Relaxed structures: InGaSb2

Films of InGaSb2 with (11-20) faces were cut to different thicknesses. Each has the bulk's composition, and bare surfaces. Indices refer to the conventional cell of the ordered crystal (R3m). On the cubic axes of the simpler crystal in which Ga and In aren't told apart, (11-20) is of the type {110}. The in-plane lattice was held at the bulk's, and all atoms relaxed.

InGaSb2 (R3m), relaxed in PBE (SIESTA):
{"group": "R3m", "cell": {"a": 4.568, "c": 22.419}, "sites": [["Ga", "3a", 0, 0, 0.3748], ["In", "3a", 0, 0, 0.8755], ["Sb", "3a", 0, 0, 0.004], ["Sb", "3a", 0, 0, 0.4956]]}

The (11-20) surface of InGaSb2 (R3m), 4.5 Å film, relaxed in PBE (SIESTA):
8
Lattice="7.9249 -0.0021 0 -2.6308 7.4615 0 0 0 15.2335" pbc="T T F"
Sb 1.631 7.37 6.068
Sb -1.206 3.535 6.261
Ga 6.389 1.043 7.279
In 1.136 4.837 7.33
In 2.451 1.106 7.903
Ga 5.073 4.774 7.955
Sb -2.521 7.266 8.972
Sb 2.946 3.639 9.166

The (11-20) surface of InGaSb2 (R3m), 6.7 Å film, relaxed in PBE (SIESTA):
12
Lattice="7.9249 -0.0021 0 -2.6308 7.4615 0 0 0 17.467" pbc="T T F"
Sb 4.027 0.103 6.098
Sb 6.469 3.682 6.271
In 1.137 4.808 6.824
Ga 6.394 1.059 6.96
In 2.919 0.743 8.733
Sb 2.935 3.639 8.733
Ga 5.551 4.473 8.733
Sb -2.502 7.267 8.733
Ga 6.394 1.059 10.507
In 1.137 4.808 10.643
Sb 6.469 3.682 11.196
Sb 4.027 0.103 11.369

The (11-20) surface of InGaSb2 (R3m), 8.9 Å film, relaxed in PBE (SIESTA):
16
Lattice="7.9249 -0.0021 0 -2.6308 7.4615 0 0 0 19.7004" pbc="T T F"
Sb 4.055 0.08 5.964
Sb 6.469 3.691 6.284
In 1.092 4.869 6.947
Ga 6.324 1.082 7.021
In 2.788 0.826 8.46
Ga 5.435 4.559 8.651
Sb 2.862 3.676 8.836
Sb -2.571 7.323 8.771
Sb -1.256 3.592 10.93
Sb 1.547 7.406 10.864
Ga 6.751 0.828 11.049
In 1.473 4.557 11.241
Ga 5.009 4.812 12.68
In 2.407 1.138 12.753
Sb 5.154 7.421 13.417
Sb 2.739 3.811 13.736
